Relaxed structures: Sr3WO6

Biaxial strain was applied to Sr3WO6 in the (010) plane. Positive strain is tensile. Indices refer to the conventional cell of the ordered crystal (C2/m). The atoms and the rest of the lattice relaxed, so that the only stress is the imposed one.

Sr3WO6 (C2/m), unstable to distortion according to a learned potential, relaxed in HSE06 (VASP):
{"group": "C2/m", "cell": {"a": 10.117, "b": 5.919, "c": 5.976, "beta": 123.52}, "sites": [["O", "4i", 0.2112, 0.5, 0.8207], ["O", "8j", 0.0637, 0.2721, 0.3481], ["Sr", "2a", 0, 0, 0], ["Sr", "4i", 0.2447, 0, 0.7222], ["W", "2d", 0, 0.5, 0.5]]}

Sr3WO6 (C2/m), unstable to distortion according to a learned potential, relaxed in PBEsol (VASP):
{"group": "C2/m", "cell": {"a": 10.059, "b": 5.888, "c": 5.965, "beta": 123.42}, "sites": [["O", "4i", 0.2125, 0.5, 0.8241], ["O", "8j", 0.0656, 0.2701, 0.3486], ["Sr", "2a", 0, 0, 0], ["Sr", "4i", 0.2446, 0, 0.7217], ["W", "2d", 0, 0.5, 0.5]]}

Sr3WO6 (C2/m), -1% biaxial strain in the (010) plane, relaxed in HSE06 (VASP):
{"group": "C2/m", "cell": {"a": 10.016, "b": 5.968, "c": 5.916, "beta": 123.51}, "sites": [["O", "4i", 0.2125, 0.5, 0.8227], ["O", "8j", 0.0637, 0.2733, 0.3467], ["Sr", "2a", 0, 0, 0], ["Sr", "4i", 0.2451, 0, 0.7225], ["W", "2d", 0, 0.5, 0.5]]}

Sr3WO6 (C2/m), -1% biaxial strain in the (010) plane, relaxed in PBEsol (VASP):
{"group": "C2/m", "cell": {"a": 9.958, "b": 5.938, "c": 5.905, "beta": 123.42}, "sites": [["O", "4i", 0.2138, 0.5, 0.8261], ["O", "8j", 0.0656, 0.2713, 0.3472], ["Sr", "2a", 0, 0, 0], ["Sr", "4i", 0.2448, 0, 0.7218], ["W", "2d", 0, 0.5, 0.5]]}

Sr3WO6 (C2/m), -1% biaxial strain in the (010) plane, relaxed in r2SCAN (VASP):
{"group": "C2/m", "cell": {"a": 10.022, "b": 5.965, "c": 5.94, "beta": 123.57}, "sites": [["O", "4i", 0.2137, 0.5, 0.8234], ["O", "8j", 0.0638, 0.2722, 0.3463], ["Sr", "2a", 0, 0, 0], ["Sr", "4i", 0.2448, 0, 0.7235], ["W", "2d", 0, 0.5, 0.5]]}

Sr3WO6 (C2/m), +1% biaxial strain in the (010) plane, relaxed in HSE06 (VASP):
{"group": "C2/m", "cell": {"a": 10.218, "b": 5.872, "c": 6.036, "beta": 123.51}, "sites": [["O", "4i", 0.2098, 0.5, 0.8185], ["O", "8j", 0.0636, 0.2708, 0.3495], ["Sr", "2a", 0, 0, 0], ["Sr", "4i", 0.244, 0, 0.7215], ["W", "2d", 0, 0.5, 0.5]]}

Sr3WO6 (C2/m), +1% biaxial strain in the (010) plane, relaxed in PBEsol (VASP):
{"group": "C2/m", "cell": {"a": 10.159, "b": 5.84, "c": 6.024, "beta": 123.42}, "sites": [["O", "4i", 0.2112, 0.5, 0.8219], ["O", "8j", 0.0654, 0.2689, 0.3499], ["Sr", "2a", 0, 0, 0], ["Sr", "4i", 0.2441, 0, 0.7212], ["W", "2d", 0, 0.5, 0.5]]}

Sr3WO6 (C2/m), +1% biaxial strain in the (010) plane, relaxed in r2SCAN (VASP):
{"group": "C2/m", "cell": {"a": 10.225, "b": 5.868, "c": 6.06, "beta": 123.57}, "sites": [["O", "4i", 0.2112, 0.5, 0.8193], ["O", "8j", 0.0637, 0.2697, 0.349], ["Sr", "2a", 0, 0, 0], ["Sr", "4i", 0.2439, 0, 0.7229], ["W", "2d", 0, 0.5, 0.5]]}

Sr3WO6 (C2/m), +2% biaxial strain in the (010) plane, relaxed in HSE06 (VASP):
{"group": "C2/m", "cell": {"a": 10.319, "b": 5.826, "c": 6.095, "beta": 123.51}, "sites": [["O", "4i", 0.2084, 0.5, 0.8162], ["O", "8j", 0.0634, 0.2696, 0.3506], ["Sr", "2a", 0, 0, 0], ["Sr", "4i", 0.243, 0, 0.7205], ["W", "2d", 0, 0.5, 0.5]]}

Sr3WO6 (C2/m), +2% biaxial strain in the (010) plane, relaxed in PBEsol (VASP):
{"group": "C2/m", "cell": {"a": 10.26, "b": 5.793, "c": 6.084, "beta": 123.42}, "sites": [["O", "4i", 0.2099, 0.5, 0.8196], ["O", "8j", 0.0652, 0.2676, 0.351], ["Sr", "2a", 0, 0, 0], ["Sr", "4i", 0.2433, 0, 0.7204], ["W", "2d", 0, 0.5, 0.5]]}

Sr3WO6 (C2/m), +2% biaxial strain in the (010) plane, relaxed in r2SCAN (VASP):
{"group": "C2/m", "cell": {"a": 10.326, "b": 5.822, "c": 6.12, "beta": 123.57}, "sites": [["O", "4i", 0.2099, 0.5, 0.8171], ["O", "8j", 0.0634, 0.2685, 0.3502], ["Sr", "2a", 0, 0, 0], ["Sr", "4i", 0.2431, 0, 0.722], ["W", "2d", 0, 0.5, 0.5]]}

Sr3WO6 (C2/m), +2% biaxial strain in the (010) plane, other dimensions held, relaxed in HSE06 (VASP):
{"group": "C2/m", "cell": {"a": 10.319, "b": 5.919, "c": 6.095, "beta": 123.51}, "sites": [["O", "4i", 0.2081, 0.5, 0.8162], ["O", "8j", 0.0633, 0.2716, 0.3504], ["Sr", "2a", 0, 0, 0], ["Sr", "4i", 0.2434, 0, 0.7188], ["W", "2d", 0, 0.5, 0.5]]}

Sr3WO6 (C2/m), +2% biaxial strain in the (010) plane, other dimensions held, relaxed in PBEsol (VASP):
{"group": "C2/m", "cell": {"a": 10.26, "b": 5.888, "c": 6.084, "beta": 123.42}, "sites": [["O", "4i", 0.2096, 0.5, 0.8196], ["O", "8j", 0.0651, 0.2697, 0.3507], ["Sr", "2a", 0, 0, 0], ["Sr", "4i", 0.2436, 0, 0.7186], ["W", "2d", 0, 0.5, 0.5]]}

Sr3WO6 (C2/m), +2% biaxial strain in the (010) plane, other dimensions held, relaxed in r2SCAN (VASP):
{"group": "C2/m", "cell": {"a": 10.326, "b": 5.916, "c": 6.12, "beta": 123.57}, "sites": [["O", "4i", 0.2097, 0.5, 0.817], ["O", "8j", 0.0633, 0.2706, 0.3499], ["Sr", "2a", 0, 0, 0], ["Sr", "4i", 0.2433, 0, 0.7203], ["W", "2d", 0, 0.5, 0.5]]}
